Relaxed structures: AgFeS2

In AgFeS2, every Ag atom was replaced by Li or Na. Each began in the structure of AgFeS2, and the atoms and the lattice relaxed within its symmetry.

AgFeS2 (I-4), spin-polarized, relaxed in HSE06 (VASP):
{"group": "I-4", "cell": {"a": 5.693, "c": 10.543}, "sites": [["Ag", "2a", 0, 0, 0], ["Ag", "2c", 0, 0.5, 0.25], ["Fe", "2b", 0, 0, 0.5], ["Fe", "2d", 0, 0.5, 0.75], ["S", "8g", 0.2055, 0.7499, 0.625]]}

AgFeS2 (I-4), spin-polarized, relaxed in PBEsol (GPAW):
{"group": "I-4", "cell": {"a": 5.513, "c": 10.265}, "sites": [["Ag", "2a", 0, 0, 0], ["Ag", "2c", 0, 0.5, 0.25], ["Fe", "2b", 0, 0, 0.5], ["Fe", "2d", 0, 0.5, 0.75], ["S", "8g", 0.205, 0.7501, 0.6249]]}

AgFeS2 (I-4), spin-polarized, relaxed in r2SCAN (VASP):
{"group": "I-4", "cell": {"a": 5.645, "c": 10.387}, "sites": [["Ag", "2a", 0, 0, 0], ["Ag", "2c", 0, 0.5, 0.25], ["Fe", "2b", 0, 0, 0.5], ["Fe", "2d", 0, 0.5, 0.75], ["S", "8g", 0.2057, 0.7501, 0.625]]}

LiFeS2 (I-42d), spin-polarized, relaxed in PBEsol (GPAW):
{"group": "I-42d", "cell": {"a": 5.491, "c": 10.053}, "sites": [["Fe", "4b", 0, 0, 0.5], ["Li", "4a", 0, 0, 0], ["S", "8d", 0.2097, 0.75, 0.625]]}

LiFeS2 (I-42d), spin-polarized, relaxed in r2SCAN (VASP):
{"group": "I-42d", "cell": {"a": 5.532, "c": 10.266}, "sites": [["Fe", "4b", 0, 0, 0.5], ["Li", "4a", 0, 0, 0], ["S", "8d", 0.2175, 0.75, 0.625]]}

NaFeS2 (I-42d), spin-polarized, unstable to distortion according to a learned potential, relaxed in PBEsol (GPAW):
{"group": "I-42d", "cell": {"a": 6.051, "c": 9.602}, "sites": [["Fe", "4b", 0, 0, 0.5], ["Na", "4a", 0, 0, 0], ["S", "8d", 0.1687, 0.75, 0.625]]}

NaFeS2 (I-42d), spin-polarized, unstable to distortion according to a learned potential, relaxed in r2SCAN (VASP):
{"group": "I-42d", "cell": {"a": 6.132, "c": 9.678}, "sites": [["Fe", "4b", 0, 0, 0.5], ["Na", "4a", 0, 0, 0], ["S", "8d", 0.1768, 0.75, 0.625]]}

NaFeS2 (I-42d), held on the lattice of AgFeS2, spin-polarized, relaxed in HSE06 (VASP):
{"group": "I-42d", "cell": {"a": 5.695, "c": 10.539}, "sites": [["Fe", "4b", 0, 0, 0.5], ["Na", "4a", 0, 0, 0], ["S", "8d", 0.1889, 0.75, 0.625]]}

NaFeS2 (I-42d), held on the lattice of AgFeS2, spin-polarized, relaxed in PBEsol (GPAW):
{"group": "I-42d", "cell": {"a": 5.513, "c": 10.263}, "sites": [["Fe", "4b", 0, 0, 0.5], ["Na", "4a", 0, 0, 0], ["S", "8d", 0.1785, 0.75, 0.625]]}

NaFeS2 (I-42d), held on the lattice of AgFeS2, spin-polarized, relaxed in r2SCAN (VASP):
{"group": "I-42d", "cell": {"a": 5.644, "c": 10.389}, "sites": [["Fe", "4b", 0, 0, 0.5], ["Na", "4a", 0, 0, 0], ["S", "8d", 0.1864, 0.75, 0.625]]}
